LiPbNO (R3m)

This crystal was derived from LiGeNO (R3m) by replacing Ge by Pb.

r2SCAN: meta-GGA DFT (VASP), gave the structure
HSE06: hybrid DFT (VASP), at the r2SCAN geometry
PBEsol: plane-wave DFT (Quantum ESPRESSO), relaxed for itself
SevenNet-l3i5: machine-learned potential, relaxed for itself

Computing times, on virtual CPUs of a shared Intel Xeon server
Method | k-points | One run
r2SCAN (VASP) | 11×11×11 | not given
PBEsol (Quantum ESPRESSO) | 11×11×11 | 3.9 min on 1 CPU
rSCAN (GPAW) | 11×11×11 | not given
SCAN+rVV10 (VASP) | 11×11×11 | not given
B1WC (VASP) | 6×6×6 | not given
HSE06 (VASP) | 6×6×6 | not given
SevenNet-l3i5 | n/a | under 1 s on 1 CPU
One run is the wall time to compute the 4-atom cell from scratch, at fixed geometry with those k-points, plus any analysis of its bands, orbitals and charges, which differs between methods.

Spin-orbit coupling is left out of the properties listed below, though the crystal holds Pb.

The crystal is trigonal (R3m). Its primitive cell in POSCAR format:
LiPbNO
1.0
-3.4917 0 0
1.7458 -3.0239 0
1.7458 1.008 5.5385
Li N O Pb
1 1 1 1
Direct
0.9996 0.9998 0.9993
0.2498 0.1249 0.3748
0.2655 0.6328 0.8983
0.0175 0.5087 0.5262

Li has 1 N at 2.08 and 3 O at 2.09 Å; Pb has 3 N at 2.18 and 1 O at 2.06 Å.

Property | r2SCAN | HSE06 | PBEsol | SevenNet-l3i5
Band gap (eV) | 0.18 | 0.73 | 0.08 | n/a
Formation energy (eV/atom) | −0.522 | n/a | −0.452 | −0.404
Volume per atom (Å³) | 14.62 | n/a | 14.52 | 15.30
Bulk modulus (GPa) | n/a | n/a | 69 | 62
Shear modulus (GPa) | n/a | n/a | 30 | 24
Debye temperature from elasticity (K) | n/a | n/a | 281 | 258
Highest TO phonon at Γ (cm⁻¹) | n/a | n/a | 550 | 494

The r2SCAN gap is so narrow that the bands may be crossed or inverted.

At 0 K, PBEsol finds no imaginary vibration at the zone centre.